Orthorhombic EuHgGe from first principles

The starting structure is that of DyPdGe (Imm2), with Dy replaced by Eu, and Pd replaced by Hg.

VASP relaxed the atoms and the lattice in PBE+U, with PBE PAW potentials (Ge_d, Eu, Hg), a 520 eV cutoff, Gaussian smearing of 0.1 eV, U = 6 eV on Eu f and 6×6×6 k-points along the computed cell's own vectors. The spins are collinear and spin–orbit coupling is left out, so no moment has an orbital part. An atom's moment is the part within a sphere round it, so the atoms' moments needn't add up to the cell's. In a test, a search of spin orders like the one below ended with antiparallel spins for three in four known antiferromagnets, and with parallel ones for seven in eight ferromagnets.

Computing times, on virtual CPUs of a shared Intel Xeon server
Method | k-points | Work | Runs | Total CPU time
PBE+U (VASP) | 6×6×6 | 1 cell of 18 atoms, relaxed | 7 | 120 h
A total includes any relaxation, mostly from another method's geometry, and further runs for band edges, spin states, other properties or references, whose cells and meshes can differ.

The PBE+U formation energy is against the pure elements, each relaxed by the same method, and has no fitted corrections. In a test on known compounds, such values lay typically 0.05 eV per atom from measured enthalpies, and over 0.18 in one case of ten. It doesn't show whether the crystal is stable against other compounds.

The crystal is orthorhombic (Imm2). Its 18-atom cell in POSCAR format:
EuHgGe
1.0
-4.7985 0 0
0 0 -8.371
2.3992 -11.5704 -4.1855
Ge Eu Hg
6 6 6
Direct
0.9391 0.2116 0.8782
0.0609 0.0898 0.1218
0.7624 0.0796 0.5248
0.2376 0.6044 0.4752
0.5957 0.5563 0.1915
0.4043 0.7478 0.8085
0 0.5446 0
0.6698 0.8683 0.3396
0.3302 0.2079 0.6604
0.5 0.9462 0
0.8354 0.6175 0.6709
0.1646 0.2884 0.3291
0.893 0.9369 0.786
0.107 0.7229 0.214
0.7261 0.4404 0.4521
0.2739 0.8926 0.5479
0.5664 0.2582 0.1328
0.4336 0.391 0.8672

Spin moments in μB, in the same order of atoms:
PBE+U: −0.01 −0.01 −0.02 −0.02 −0.02 −0.02 6.75 6.76 6.76 6.75 6.75 6.75 0.00 0.00 0.00 0.00 0.01 0.01

Net spin moment of the 18-atom cell: PBE+U gives 42.94 μB
Formation energy: PBE+U gives −0.459 eV/atom
Volume: PBE+U gives 25.82 Å³ per atom

In PBE+U the state given has parallel spins, and no gap or one of under 0.1 eV. Its spins started with sizes of 7 μB on Eu. The crystal was first relaxed from a start with parallel spins, and two other patterns of signs were then tried at that geometry. The first state is the one given. The nearest other had antiparallel spins that don't cancel, with a net moment of 28.71 μB for this cell, and lay 2 meV per atom of Eu above it. So small a difference leaves the true order open. The relaxation kept the symmetry of the atoms and their starting spins. Any distortions of under 0.02 Å were then averaged out.